Relaxed structures: WIr3

Shear strain was applied to WIr3 between [11-20] and [1-100]. The strain is the decrease of the right angle between them, in hundredths of a radian. Only the atoms relaxed in the strained cells.

WIr3 (P63/mmc), relaxed in r2SCAN (VASP):
{"group": "P6_3/mmc", "cell": {"a": 5.52, "c": 4.404}, "sites": [["Ir", "6h", 0.1664, 0.3328, 0.75], ["W", "2c", "1/3", "2/3", 0.25]]}

WIr3 (P63/mmc), +2.25% shear strain between [11-20] and [1-100], relaxed in r2SCAN (VASP):
{"group": "P2_1/m", "cell": {"a": 5.466, "b": 4.404, "c": 5.52, "beta": 119.03}, "sites": [["Ir", "2e", 0.1661, 0.25, 0.8343], ["Ir", "2e", 0.1666, 0.25, 0.3337], ["Ir", "2e", 0.3328, 0.75, 0.166], ["W", "2e", 0.3334, 0.75, 0.6668]]}

WIr3 (P63/mmc), +2.25% shear strain between [11-20] and [1-100], relaxed in PBEsol (VASP):
{"group": "P2_1/m", "cell": {"a": 5.441, "b": 4.385, "c": 5.495, "beta": 119.03}, "sites": [["Ir", "2e", 0.1661, 0.25, 0.8344], ["Ir", "2e", 0.1665, 0.25, 0.3335], ["Ir", "2e", 0.3326, 0.75, 0.1659], ["W", "2e", 0.3334, 0.75, 0.6667]]}

WIr3 (P63/mmc), +4.5% shear strain between [11-20] and [1-100], relaxed in r2SCAN (VASP):
{"group": "P2_1/m", "cell": {"a": 5.412, "b": 4.404, "c": 5.521, "beta": 118.05}, "sites": [["Ir", "2e", 0.1659, 0.25, 0.8351], ["Ir", "2e", 0.1669, 0.25, 0.3348], ["Ir", "2e", 0.3328, 0.75, 0.1656], ["W", "2e", 0.3338, 0.75, 0.6672]]}

WIr3 (P63/mmc), +4.5% shear strain between [11-20] and [1-100], relaxed in PBEsol (VASP):
{"group": "P2_1/m", "cell": {"a": 5.388, "b": 4.385, "c": 5.496, "beta": 118.05}, "sites": [["Ir", "2e", 0.1659, 0.25, 0.8351], ["Ir", "2e", 0.1667, 0.25, 0.3345], ["Ir", "2e", 0.3327, 0.75, 0.1654], ["W", "2e", 0.3337, 0.75, 0.6668]]}

WIr3 (P63/mmc), +6.75% shear strain between [11-20] and [1-100], relaxed in r2SCAN (VASP):
{"group": "P2_1/m", "cell": {"a": 5.359, "b": 4.404, "c": 5.523, "beta": 117.07}, "sites": [["Ir", "2e", 0.1658, 0.25, 0.8362], ["Ir", "2e", 0.1672, 0.25, 0.3364], ["Ir", "2e", 0.3329, 0.75, 0.1654], ["W", "2e", 0.3345, 0.75, 0.668]]}

WIr3 (P63/mmc), +6.75% shear strain between [11-20] and [1-100], relaxed in PBEsol (VASP):
{"group": "P2_1/m", "cell": {"a": 5.335, "b": 4.385, "c": 5.497, "beta": 117.07}, "sites": [["Ir", "2e", 0.1657, 0.25, 0.836], ["Ir", "2e", 0.1669, 0.25, 0.3358], ["Ir", "2e", 0.3327, 0.75, 0.165], ["W", "2e", 0.3343, 0.75, 0.6671]]}
